Triclinic Ag2AlBTeSe3 from first principles

Ag2AlBTeSe3 was derived from Ag2AlBSe4 (I-4) by replacing 25% of the Se by Te in an ordered pattern.

We optimised the atoms and lattice with plane-wave PBEsol in our DFT code. We then ran the hybrid HSE06 (VASP) on the result. For comparison we relaxed it with the machine-learned potential PET-OMAD-S.

Computing times, on virtual CPUs of a shared AMD EPYC server
Method | k-points | One run
PBEsol (our DFT code) | 6×6×6 | 2.5 min on 1 CPU
r2SCAN (our DFT code) | 6×6×6 | 2.3 min on 1 CPU
HSE06 (VASP) | 3×3×3 | not given
DD-r2SCANH (VASP) | 3×3×3 | not given
PET-OMAD-S | n/a | under 1 s on 1 CPU
One run is the wall time to compute the 8-atom cell from scratch, at fixed geometry with those k-points, plus any analysis of its bands, orbitals and charges, which differs between methods. One run of DD-r2SCANH (VASP) leaves out the run for its permittivity.

Spin-orbit coupling is left out of the properties listed below, though the crystal holds Te.

The crystal is triclinic, P1 (No. 1), with a = 5.751 Å, b = 5.959 Å, c = 6.554 Å, α = 64.3°, β = 64.8°, γ = 90.0°. Its sites are B (0.263, 0.741, 0.507); Al (0.507, 0.525, 0.997); Te (0.175, 0.087, 0.239); Se (0.356, 0.845, 0.730), (0.564, 0.616, 0.301), (0.916, 0.460, 0.730); Ag (0.953, 0.999, 0.969), (0.765, 0.226, 0.527). Al has 3 Se at 2.41 to 2.42 and 1 Te at 2.61 Å; Ag has 3 Se at 2.55 to 2.72 and 1 Te at 2.72 to 2.79 Å; B has 3 Se at 2.06 to 2.08 and 1 Te at 2.28 Å.

At 0 K, PBEsol finds no imaginary vibration at the zone centre, though r2SCAN in our DFT code finds a vibration that is very soft or unstable. Its PBEsol energy of mixing from Ag2AlBSe4 and Ag2AlBTe4 in the I-4 structure is +8 meV/atom.

Property | PBEsol | HSE06 | PET-OMAD-S
Band gap (eV) | 1.09 | 2.10 | n/a
Formation energy (eV/atom) | −0.236 | n/a | −0.233
Volume per atom (Å³) | 22.32 | n/a | 22.38
Bulk modulus (GPa) | 53 | n/a | 54
Harmonic-mean electron mass (m_e) | 0.149 | n/a | n/a

In PBEsol the gap is direct; the valence edge is mainly Se p and Te p.